Relaxed structures: Ti3InAl2

Films of Ti3InAl2 were cut with (110) or (101) faces. Each has the bulk's composition, and bare surfaces. Indices refer to the conventional cell of the ordered crystal (P4/mmm). On the tetragonal axes of the simpler crystal in which Al and In aren't told apart, (110) is of the type {110} and (101) is of the type {301}. The in-plane lattice was held at the bulk's, and all atoms relaxed.

Ti3InAl2 (P4/mmm), relaxed in PBEsol:
{"group": "P4/mmm", "cell": {"a": 2.865, "c": 12.166}, "sites": [["Al", "2h", 0.5, 0.5, 0.16], ["In", "1d", 0.5, 0.5, 0.5], ["Ti", "1a", 0, 0, 0], ["Ti", "2g", 0, 0, 0.3169]]}

Ti3InAl2 (P4/mmm), relaxed in r2SCAN+D3(BJ)-ATM:
{"group": "P4/mmm", "cell": {"a": 2.871, "c": 12.22}, "sites": [["Al", "2h", 0.5, 0.5, 0.1596], ["In", "1d", 0.5, 0.5, 0.5], ["Ti", "1a", 0, 0, 0], ["Ti", "2g", 0, 0, 0.3162]]}

The (110) surface of Ti3InAl2 (P4/mmm), 8.1 Å film, relaxed in r2SCAN:
24
Lattice="12.2761 0 0 0 4.0772 0 0 0 19.0856" pbc="T T F"
In 6.138 0 6.238
Al 1.965 0 6.557
Al 10.311 0 6.557
Ti 0 2.039 6.601
Ti 3.916 2.039 6.56
Ti 8.36 2.039 6.56
In 6.138 2.039 8.449
Ti 3.935 0 8.532
Ti 8.341 0 8.532
Al 1.994 2.039 8.511
Al 10.283 2.039 8.511
Ti 0 0 8.56
Ti 0 2.039 10.526
Al 1.994 0 10.575
In 6.138 0 10.637
Al 10.283 0 10.575
Ti 3.935 2.039 10.554
Ti 8.341 2.039 10.554
Ti 0 0 12.485
Ti 3.916 0 12.525
Ti 8.36 0 12.525
Al 1.965 2.039 12.528
Al 10.311 2.039 12.528
In 6.138 2.039 12.848

The (110) surface of Ti3InAl2 (P4/mmm), 8.1 Å film, relaxed in PBEsol:
24
Lattice="12.1656 0 0 0 4.0524 0 0 0 19.0856" pbc="T T F"
In 6.083 0 6.257
Al 1.954 0 6.564
Al 10.212 0 6.564
Ti 0 2.026 6.636
Ti 3.897 2.026 6.589
Ti 8.268 2.026 6.589
Ti 3.913 0 8.542
Ti 8.253 0 8.542
Al 1.982 2.026 8.522
In 6.083 2.026 8.464
Al 10.184 2.026 8.522
Ti 0 0 8.57
Ti 0 2.026 10.516
Ti 3.913 2.026 10.544
Ti 8.253 2.026 10.544
Al 1.982 0 10.564
In 6.083 0 10.622
Al 10.184 0 10.564
Ti 0 0 12.45
Ti 3.897 0 12.496
Ti 8.268 0 12.496
Al 1.954 2.026 12.521
Al 10.212 2.026 12.521
In 6.083 2.026 12.828

The (110) surface of Ti3InAl2 (P4/mmm), 8.1 Å film, relaxed in r2SCAN+D3(BJ)-ATM:
24
Lattice="12.2195 0 0 0 4.0609 0 0 0 19.0856" pbc="T T F"
In 6.11 0 6.244
Al 1.955 0 6.558
Al 10.264 0 6.558
Ti 0 2.03 6.601
Ti 3.898 2.03 6.561
Ti 8.322 2.03 6.561
Ti 3.916 0 8.535
Ti 8.304 0 8.535
Al 1.983 2.03 8.514
In 6.11 2.03 8.453
Al 10.236 2.03 8.514
Ti 0 0 8.562
Ti 0 2.03 10.523
Al 1.983 0 10.572
In 6.11 0 10.633
Al 10.236 0 10.572
Ti 3.916 2.03 10.551
Ti 8.304 2.03 10.551
Ti 0 0 12.485
Ti 3.898 0 12.524
Ti 8.322 0 12.524
Al 1.955 2.03 12.527
Al 10.264 2.03 12.527
In 6.11 2.03 12.842

The (101) surface of Ti3InAl2 (P4/mmm), 8.4 Å film, relaxed in r2SCAN:
18
Lattice="12.61 0 0 0 2.883 0 0 0 20.4807" pbc="T T F"
Al 1.428 1.441 6.674
Ti 8.043 0 6.806
In 5.528 1.441 7.211
Ti 11.876 0 7.545
Ti 3.102 0 8.344
Al 9.649 1.441 8.451
Al 0.906 1.441 9.296
Ti 7.438 0 9.376
Ti 11.275 0 10.24
In 4.97 1.441 10.24
Ti 2.503 0 11.105
Al 9.034 1.441 11.185
Al 0.291 1.441 12.03
Ti 6.839 0 12.137
Ti 10.675 0 12.936
In 4.413 1.441 13.269
Ti 1.897 0 13.675
Al 8.512 1.441 13.807

The (101) surface of Ti3InAl2 (P4/mmm), 8.4 Å film, relaxed in PBEsol:
18
Lattice="12.4985 0 0 0 2.8655 0 0 0 20.4807" pbc="T T F"
Al 1.45 1.433 6.692
Ti 7.952 0 6.817
In 5.457 1.433 7.225
Ti 11.792 0 7.56
Ti 3.084 0 8.387
Al 9.57 1.433 8.442
Al 0.903 1.433 9.315
Ti 7.364 0 9.361
Ti 11.176 0 10.24
In 4.926 1.433 10.24
Ti 2.489 0 11.12
Al 8.95 1.433 11.165
Al 0.283 1.433 12.039
Ti 6.768 0 12.094
Ti 10.559 0 12.921
In 4.396 1.433 13.255
Ti 1.901 0 13.664
Al 8.403 1.433 13.788

The (101) surface of Ti3InAl2 (P4/mmm), 8.4 Å film, relaxed in r2SCAN+D3(BJ)-ATM:
18
Lattice="12.5524 0 0 0 2.8715 0 0 0 20.4807" pbc="T T F"
Al 1.428 1.436 6.673
Ti 8.022 0 6.808
In 5.508 1.436 7.215
Ti 11.818 0 7.543
Ti 3.094 0 8.348
Al 9.607 1.436 8.462
Al 0.902 1.436 9.293
Ti 7.404 0 9.378
Ti 11.224 0 10.24
In 4.948 1.436 10.24
Ti 2.491 0 11.102
Al 8.993 1.436 11.188
Al 0.288 1.436 12.018
Ti 6.801 0 12.133
Ti 10.629 0 12.938
In 4.387 1.436 13.266
Ti 1.873 0 13.672
Al 8.467 1.436 13.808
